Relaxed structures: HfZrGe2As2

One point defect at a time was put into HfZrGe2As2: As vacancy (9-fold site); Hf-on-Zr antisite; Xe interstitial. The perfect cell has 24 atoms. Its lattice was held, and the atoms relaxed.

HfZrGe2As2 (P4mm), relaxed in r2SCAN+rVV10:
{"group": "P4mm", "cell": {"a": 3.66, "c": 8.291}, "sites": [["As", "1a", 0, 0, 0.654], ["As", "1b", 0.5, 0.5, 0.8894], ["Ge", "2c", 0, 0.5, 0.2682], ["Hf", "1a", 0, 0, 0.999], ["Zr", "1b", 0.5, 0.5, 0.5395]]}

A neutral As vacancy (9-fold site) in HfZrGe2As2 (P4mm), 24-atom cell, relaxed in r2SCAN:
{"group": "I4mm", "cell": {"a": 7.344, "c": 16.639}, "sites": [["As", "2a", 0, 0, 0.803], ["As", "4b", 0, 0.5, 0.3058], ["As", "8c", 0.2461, 0.2461, 0.4212], ["Ge", "8d", 0, 0.2486, 0.1186], ["Ge", "8d", 0, 0.2515, 0.6154], ["Hf", "8c", 0.24, 0.24, 0.7507], ["Zr", "2a", 0, 0, 0.4802], ["Zr", "2a", 0, 0, 0.9788], ["Zr", "4b", 0, 0.5, 0.48]]}

A neutral As vacancy (9-fold site) in HfZrGe2As2 (P4mm), 24-atom cell, relaxed in PBEsol:
{"group": "I4mm", "cell": {"a": 7.287, "c": 16.456}, "sites": [["As", "2a", 0, 0, 0.8031], ["As", "4b", 0, 0.5, 0.3073], ["As", "8c", 0.2475, 0.2475, 0.4211], ["Ge", "8d", 0, 0.2489, 0.1181], ["Ge", "8d", 0, 0.2508, 0.6152], ["Hf", "8c", 0.2427, 0.2427, 0.7506], ["Zr", "2a", 0, 0, 0.4792], ["Zr", "2a", 0, 0, 0.9791], ["Zr", "4b", 0, 0.5, 0.4808]]}

A neutral As vacancy (9-fold site) in HfZrGe2As2 (P4mm), 24-atom cell, relaxed in r2SCAN+rVV10:
{"group": "I4mm", "cell": {"a": 7.32, "c": 16.582}, "sites": [["As", "2a", 0, 0, 0.803], ["As", "4b", 0, 0.5, 0.3062], ["As", "8c", 0.2462, 0.2462, 0.4211], ["Ge", "8d", 0, 0.2486, 0.1186], ["Ge", "8d", 0, 0.2514, 0.6154], ["Hf", "8c", 0.2407, 0.2407, 0.7507], ["Zr", "2a", 0, 0, 0.48], ["Zr", "2a", 0, 0, 0.9788], ["Zr", "4b", 0, 0.5, 0.4801]]}

A neutral Hf-on-Zr antisite in HfZrGe2As2 (P4mm), 24-atom cell, relaxed in r2SCAN:
{"group": "I4mm", "cell": {"a": 7.344, "c": 16.639}, "sites": [["As", "2a", 0, 0, 0.3065], ["As", "2a", 0, 0, 0.8048], ["As", "4b", 0, 0.5, 0.3053], ["As", "8c", 0.2488, 0.2488, 0.4234], ["Ge", "8d", 0, 0.2498, 0.6155], ["Ge", "8d", 0, 0.2498, 0.1158], ["Hf", "2a", 0, 0, 0.4803], ["Hf", "8c", 0.2498, 0.2498, 0.7505], ["Zr", "2a", 0, 0, 0.9798], ["Zr", "4b", 0, 0.5, 0.4803]]}

A neutral Hf-on-Zr antisite in HfZrGe2As2 (P4mm), 24-atom cell, relaxed in PBEsol:
{"group": "I4mm", "cell": {"a": 7.287, "c": 16.456}, "sites": [["As", "2a", 0, 0, 0.3071], ["As", "2a", 0, 0, 0.8056], ["As", "4b", 0, 0.5, 0.3061], ["As", "8c", 0.249, 0.249, 0.423], ["Ge", "8d", 0, 0.2498, 0.1156], ["Ge", "8d", 0, 0.2499, 0.6155], ["Hf", "2a", 0, 0, 0.4807], ["Hf", "8c", 0.2498, 0.2498, 0.75], ["Zr", "2a", 0, 0, 0.9803], ["Zr", "4b", 0, 0.5, 0.4807]]}

A neutral Hf-on-Zr antisite in HfZrGe2As2 (P4mm), 24-atom cell, relaxed in r2SCAN+rVV10:
{"group": "I4mm", "cell": {"a": 7.32, "c": 16.582}, "sites": [["As", "2a", 0, 0, 0.3066], ["As", "2a", 0, 0, 0.8049], ["As", "4b", 0, 0.5, 0.3054], ["As", "8c", 0.2487, 0.2487, 0.4233], ["Ge", "8d", 0, 0.2498, 0.6156], ["Ge", "8d", 0, 0.2498, 0.1158], ["Hf", "2a", 0, 0, 0.4803], ["Hf", "8c", 0.2498, 0.2498, 0.7504], ["Zr", "2a", 0, 0, 0.9798], ["Zr", "4b", 0, 0.5, 0.4803]]}

A neutral Xe interstitial in HfZrGe2As2 (P4mm), 24-atom cell, relaxed in r2SCAN:
25
Lattice="0 7.3435 0 -7.3435 0 0 3.6718 3.6718 8.3194" pbc="T T T"
Hf -0.067 0.15 0.024
Hf -0.129 3.822 0.105
As -5.504 2.035 0.649
As -5.504 5.609 0.649
As -1.855 1.94 1.057
As -1.855 5.704 1.057
As -4.83 7.494 2.039
Xe -3.713 3.822 2.941
As 0.077 3.822 2.923
As -0.095 7.494 2.936
As -3.477 7.494 3.859
Zr -1.64 1.987 4.036
Zr -1.64 5.657 4.036
Zr 1.75 1.891 4.076
Zr 1.75 5.753 4.076
Ge -1.803 3.822 6.127
Ge 1.901 3.822 6.109
Ge -3.651 5.636 6.242
Ge 0.051 5.674 6.174
Ge 1.843 7.494 6.246
Ge 0.051 9.314 6.174
Ge -3.651 9.352 6.242
Ge -1.821 7.494 6.257
Hf 0.113 3.822 8.156
Hf 0.09 7.494 8.303

A neutral Xe interstitial in HfZrGe2As2 (P4mm), 24-atom cell, relaxed in PBEsol:
25
Lattice="0 7.287 0 -7.287 0 0 3.6435 3.6435 8.2281" pbc="T T T"
Hf -0.038 0.149 0.026
Hf -0.14 3.793 0.071
As -5.472 2.074 0.659
As -5.472 5.511 0.659
As -1.829 1.915 1.062
As -1.829 5.671 1.062
As -4.876 7.436 2.028
Xe -3.666 3.793 2.896
As 0.074 3.793 2.869
As -0.114 7.436 2.891
As -3.433 7.436 3.81
Zr 1.748 1.9 4.014
Zr -1.636 1.989 3.999
Zr -1.636 5.596 3.999
Zr 1.748 5.685 4.014
Ge 1.885 3.793 6.049
Ge -1.783 3.793 6.088
Ge 0.056 5.623 6.112
Ge 1.831 7.436 6.149
Ge 0.056 9.249 6.112
Ge -3.621 5.595 6.163
Ge -1.799 7.436 6.181
Ge -3.621 9.277 6.163
Hf 0.105 3.793 8.1
Hf 0.104 7.436 8.215

A neutral Xe interstitial in HfZrGe2As2 (P4mm), 24-atom cell, relaxed in r2SCAN+rVV10:
25
Lattice="0 7.3201 0 -7.3201 0 0 3.6601 3.6601 8.291" pbc="T T T"
Hf -0.064 0.15 0.025
Hf -0.129 3.81 0.099
As -5.488 2.034 0.655
As -5.488 5.585 0.655
As -1.849 1.932 1.057
As -1.849 5.688 1.057
As -4.818 7.47 2.033
Xe -3.699 3.81 2.929
As 0.077 3.81 2.906
As -0.096 7.47 2.919
As -3.464 7.47 3.849
Zr -1.637 1.984 4.021
Zr -1.637 5.636 4.021
Zr 1.746 1.89 4.057
Zr 1.746 5.73 4.057
Ge -1.797 3.81 6.11
Ge 1.895 3.81 6.089
Ge -3.639 5.618 6.22
Ge 0.051 5.656 6.153
Ge -1.814 7.47 6.236
Ge 1.837 7.47 6.222
Ge -3.639 9.322 6.22
Ge 0.051 9.284 6.153
Hf 0.111 3.81 8.131
Hf 0.09 7.47 8.278
